Relaxed structures: Ga2AlB2As5

Films of Ga2AlB2As5 with (010) faces were cut to different thicknesses. Each has the bulk's composition, and bare surfaces. Indices refer to the conventional cell of the ordered crystal (Cm). The in-plane lattice was held at the bulk's, and all atoms relaxed.

Ga2AlB2As5 (Cm), relaxed in HSE06 (our DFT code):
{"group": "Cm", "cell": {"a": 19.758, "b": 3.731, "c": 5.297, "beta": 105.47}, "sites": [["Al", "2a", 0.2886, 0.5, 0.7883], ["As", "2a", 0.0136, 0.5, 0.7303], ["As", "2a", 0.1122, 0, 0.403], ["As", "2a", 0.1876, 0.5, 0.9783], ["As", "2a", 0.286, 0, 0.5018], ["As", "2a", 0.4003, 0.5, 0.1145], ["B", "2a", 0.1077, 0.5, 0.6215], ["B", "2a", 0.1918, 0, 0.2051], ["Ga", "2a", 0.0123, 0, 0.0128], ["Ga", "2a", 0.4, 0, 0.3943]]}

The (010) surface of Ga2AlB2As5 (Cm), 3.7 Å film, relaxed in HSE06 (our DFT code):
20
Lattice="19.0408 0.0013 0 -0.0078 5.2972 0 0 0 14.8596" pbc="T T F"
As 11.425 3.571 5.895
As 3.968 3.588 6.34
As 18.871 3.595 6.363
As 7.366 4.021 6.497
As 15.473 4.008 6.561
Ga 9.408 2.847 7.058
Al 13.408 2.861 7.111
B 5.736 2.959 7.154
B 17.117 2.951 7.18
Ga 1.902 2.712 7.381
Ga 11.427 0.064 7.479
Al 3.892 0.212 7.749
B 7.601 0.302 7.68
B 15.26 0.311 7.705
Ga 18.933 0.199 7.801
As 5.956 1.359 8.299
As 16.891 1.373 8.362
As 9.355 0.946 8.496
As 13.493 0.94 8.519
As 1.908 0.922 8.965

The (010) surface of Ga2AlB2As5 (Cm), 3.7 Å film, relaxed in PBEsol (GPAW):
20
Lattice="19.0757 -0.0012 0 -0.0086 5.2979 0 0 0 14.8596" pbc="T T F"
As 11.451 3.54 5.891
As 3.976 3.569 6.312
As 18.902 3.577 6.343
As 7.374 4.029 6.488
As 15.504 4.011 6.568
Ga 9.424 2.859 7.091
Al 13.431 2.873 7.157
B 5.743 2.971 7.151
B 17.151 2.96 7.187
Ga 1.905 2.718 7.401
Ga 11.447 0.068 7.458
Al 3.898 0.224 7.703
B 7.618 0.311 7.673
B 15.285 0.321 7.709
Ga 18.967 0.21 7.768
As 5.97 1.363 8.292
As 16.917 1.379 8.371
As 9.369 0.928 8.516
As 13.518 0.92 8.547
As 1.917 0.891 8.969

The (010) surface of Ga2AlB2As5 (Cm), 3.7 Å film, relaxed in r2SCAN (our DFT code):
20
Lattice="19.0349 -0.0015 0 -0.0086 5.2979 0 0 0 14.8596" pbc="T T F"
As 11.417 3.578 5.908
As 3.963 3.591 6.34
As 18.87 3.598 6.367
As 7.37 4.016 6.5
As 15.464 4.001 6.569
Ga 9.407 2.846 7.061
Al 13.398 2.858 7.111
B 17.115 2.947 7.18
B 5.733 2.957 7.15
Ga 1.902 2.711 7.37
Ga 11.424 0.061 7.49
Al 3.885 0.21 7.749
B 7.602 0.299 7.679
B 15.255 0.307 7.71
Ga 18.929 0.196 7.799
As 5.951 1.353 8.29
As 16.892 1.366 8.36
As 9.357 0.95 8.492
As 13.484 0.941 8.52
As 1.903 0.93 8.952

The (010) surface of Ga2AlB2As5 (Cm), 5.6 Å film, relaxed in HSE06 (our DFT code):
30
Lattice="19.0408 0.0013 0 -0.0078 5.2972 0 0 0 16.7193" pbc="T T F"
As 11.416 3.978 6.058
As 4.077 3.721 6.174
As 18.765 3.73 6.165
As 7.29 4.205 6.504
As 15.547 4.202 6.51
Ga 1.896 2.666 6.742
Ga 9.357 2.886 6.75
Al 13.473 2.897 6.759
B 5.735 2.919 6.99
B 17.109 2.92 6.984
As 1.908 0.823 8.36
As 9.334 1.03 8.36
As 13.523 1.042 8.36
As 5.877 1.368 8.36
As 16.963 1.376 8.36
Al 4.063 4.958 8.36
Ga 11.425 4.974 8.36
Ga 18.767 4.984 8.36
B 7.515 5.273 8.36
B 15.321 5.271 8.36
B 5.735 2.919 9.729
B 17.109 2.92 9.735
Ga 1.896 2.666 9.978
Ga 9.357 2.886 9.97
Al 13.473 2.897 9.96
As 7.29 4.205 10.216
As 15.547 4.202 10.209
As 4.077 3.721 10.545
As 18.765 3.73 10.555
As 11.416 3.978 10.661

The (010) surface of Ga2AlB2As5 (Cm), 5.6 Å film, relaxed in PBEsol (GPAW):
30
Lattice="19.0757 -0.0012 0 -0.0086 5.2979 0 0 0 16.7193" pbc="T T F"
As 11.436 4.005 6.041
As 4.09 3.71 6.16
As 18.792 3.717 6.156
As 7.283 4.225 6.504
As 15.593 4.213 6.508
Ga 1.898 2.661 6.759
Ga 9.369 2.908 6.764
Al 13.497 2.92 6.777
B 5.743 2.927 7.011
B 17.138 2.92 7.002
As 1.919 0.776 8.36
As 9.354 1.024 8.36
As 13.55 1.036 8.36
As 5.893 1.363 8.36
As 16.988 1.367 8.36
Al 4.101 4.917 8.36
Ga 11.447 4.944 8.36
Ga 18.781 4.946 8.36
B 7.534 5.271 8.36
B 15.345 5.26 8.36
B 5.743 2.927 9.708
B 17.138 2.92 9.717
Al 13.497 2.92 9.943
Ga 1.898 2.661 9.96
Ga 9.369 2.908 9.955
As 7.283 4.225 10.215
As 15.593 4.213 10.212
As 4.09 3.71 10.559
As 18.792 3.717 10.563
As 11.436 4.005 10.679

The (010) surface of Ga2AlB2As5 (Cm), 5.6 Å film, relaxed in r2SCAN (our DFT code):
30
Lattice="19.0349 -0.0015 0 -0.0086 5.2979 0 0 0 16.7193" pbc="T T F"
As 11.407 3.972 6.063
As 4.071 3.73 6.18
As 18.765 3.739 6.173
As 7.299 4.195 6.494
As 15.533 4.186 6.502
Ga 1.895 2.681 6.742
Ga 9.358 2.878 6.751
Al 13.461 2.883 6.751
B 5.737 2.92 6.98
B 17.101 2.915 6.974
As 1.906 0.849 8.36
As 9.339 1.028 8.36
As 13.512 1.038 8.36
As 5.872 1.37 8.36
As 16.963 1.374 8.36
Al 4.046 4.972 8.36
Ga 11.42 4.966 8.36
Ga 18.777 4.994 8.36
B 7.518 5.264 8.36
B 15.311 5.257 8.36
B 5.737 2.92 9.739
B 17.101 2.915 9.746
Ga 1.895 2.681 9.977
Ga 9.358 2.878 9.968
Al 13.461 2.883 9.968
As 7.299 4.195 10.225
As 15.533 4.186 10.217
As 4.071 3.73 10.539
As 18.765 3.739 10.546
As 11.407 3.972 10.656

The (010) surface of Ga2AlB2As5 (Cm), 7.4 Å film, relaxed in HSE06 (our DFT code):
40
Lattice="19.0408 0.0013 0 -0.0078 5.2972 0 0 0 18.5789" pbc="T T F"
As 11.417 3.898 5.948
As 4.116 3.749 6.163
As 18.723 3.765 6.174
As 7.296 4.211 6.554
As 15.539 4.208 6.578
Ga 1.895 2.83 6.821
Ga 9.363 2.908 6.804
Al 13.462 2.924 6.833
B 5.749 2.94 7.054
B 17.096 2.941 7.064
Ga 11.421 5.031 8.139
Al 4.014 5.113 8.215
Ga 18.813 5.134 8.247
As 9.326 1.037 8.331
As 13.527 1.046 8.343
B 7.513 0.015 8.363
B 15.342 0.017 8.377
As 1.909 1 8.372
As 5.897 1.432 8.439
As 16.948 1.437 8.451
As 7.423 4.085 10.127
As 15.414 4.082 10.14
B 5.818 2.665 10.202
B 17.03 2.665 10.216
As 11.425 3.65 10.207
As 4.003 3.693 10.236
As 18.843 3.686 10.248
Ga 9.297 2.484 10.332
Ga 1.905 2.381 10.44
Al 13.539 2.465 10.364
B 7.579 0.292 11.515
B 15.273 0.292 11.525
Al 3.945 0.274 11.746
Ga 11.42 0.182 11.758
Ga 18.888 0.26 11.775
As 6.023 1.559 12.001
As 16.82 1.563 12.025
As 9.206 1.116 12.404
As 13.64 1.101 12.416
As 1.9 1.249 12.631

The (010) surface of Ga2AlB2As5 (Cm), 7.4 Å film, relaxed in PBEsol (GPAW):
40
Lattice="19.0757 -0.0012 0 -0.0086 5.2979 0 0 0 18.5789" pbc="T T F"
As 11.439 3.906 5.931
As 4.138 3.747 6.141
As 18.741 3.765 6.156
As 7.299 4.222 6.559
As 15.574 4.216 6.581
Ga 1.898 2.858 6.834
Ga 9.384 2.923 6.828
Al 13.48 2.938 6.862
B 5.759 2.942 7.06
B 17.125 2.943 7.068
Ga 11.441 5 8.151
Al 4.039 5.098 8.205
Ga 18.831 5.121 8.241
As 9.345 1.02 8.337
As 13.551 1.031 8.35
B 7.525 0.016 8.367
B 15.372 0.015 8.379
As 1.917 0.977 8.352
As 5.914 1.436 8.439
As 16.97 1.441 8.45
As 7.428 4.091 10.129
As 15.447 4.084 10.14
B 5.83 2.665 10.2
B 17.059 2.664 10.212
As 11.45 3.625 10.227
As 4.009 3.68 10.229
As 18.879 3.668 10.242
Ga 9.298 2.473 10.337
Ga 1.908 2.352 10.428
Al 13.581 2.448 10.374
B 7.592 0.294 11.511
B 15.301 0.293 11.519
Ga 11.44 0.209 11.745
Al 3.946 0.29 11.716
Ga 18.927 0.273 11.751
As 6.041 1.567 11.998
As 16.841 1.573 12.02
As 9.207 1.116 12.423
As 13.68 1.098 12.438
As 1.905 1.257 12.648

The (010) surface of Ga2AlB2As5 (Cm), 7.4 Å film, relaxed in r2SCAN (our DFT code):
40
Lattice="19.0349 -0.0015 0 -0.0086 5.2979 0 0 0 18.5789" pbc="T T F"
As 11.407 3.903 5.957
As 4.106 3.749 6.167
As 18.726 3.77 6.181
As 7.305 4.201 6.551
As 15.525 4.196 6.574
Ga 1.894 2.83 6.818
Ga 9.365 2.904 6.806
Al 13.45 2.914 6.819
B 5.75 2.937 7.045
B 17.09 2.937 7.052
Ga 11.417 5.032 8.146
Al 4.002 5.116 8.211
Ga 18.815 5.136 8.246
As 9.332 1.042 8.333
As 13.516 1.051 8.341
B 7.519 0.014 8.362
B 15.332 0.013 8.372
As 1.906 1.009 8.368
As 5.891 1.428 8.428
As 16.948 1.431 8.439
As 7.426 4.081 10.14
B 5.81 2.662 10.206
B 17.032 2.662 10.217
As 3.994 3.7 10.237
As 11.419 3.657 10.211
As 18.845 3.69 10.246
As 15.404 4.076 10.151
Ga 9.302 2.488 10.333
Ga 1.904 2.384 10.433
Al 13.524 2.466 10.368
B 7.577 0.289 11.526
B 15.271 0.287 11.534
Ga 11.416 0.18 11.76
Al 3.936 0.266 11.759
Ga 18.887 0.254 11.773
As 6.012 1.547 12.005
As 16.827 1.552 12.028
As 9.213 1.121 12.398
As 13.628 1.1 12.412
As 1.893 1.255 12.622
